Relaxed structures: HfSn3Se8

In HfSn3Se8, every Se atom was replaced by S or Te. Each began in the structure of HfSn3Se8, and the atoms and the lattice relaxed within its symmetry.

HfSn3S8 (P-3m1), relaxed in PBE+D3(BJ) (GPAW):
{"group": "P-3m1", "cell": {"a": 7.314, "c": 5.794}, "sites": [["Hf", "1a", 0, 0, 0], ["S", "2d", "1/3", "2/3", 0.7479], ["S", "6i", 0.1654, 0.3307, 0.2557], ["Sn", "3e", 0, 0.5, 0]]}

HfSn3Te8 (P-3m1), relaxed in PBE+D3(BJ) (GPAW):
{"group": "P-3m1", "cell": {"a": 8.374, "c": 5.953}, "sites": [["Hf", "1a", 0, 0, 0], ["Sn", "3e", 0, 0.5, 0], ["Te", "2d", "1/3", "2/3", 0.7067], ["Te", "6i", 0.1584, 0.3168, 0.2898]]}

HfSn3S8 (P-3m1), held on the lattice of HfSn3Se8, relaxed in PBE+D3(BJ) (GPAW):
{"group": "P-3m1", "cell": {"a": 7.63, "c": 6.027}, "sites": [["Hf", "1a", 0, 0, 0], ["S", "2d", "1/3", "2/3", 0.7648], ["S", "6i", 0.1654, 0.3307, 0.2355], ["Sn", "3e", 0, 0.5, 0]]}
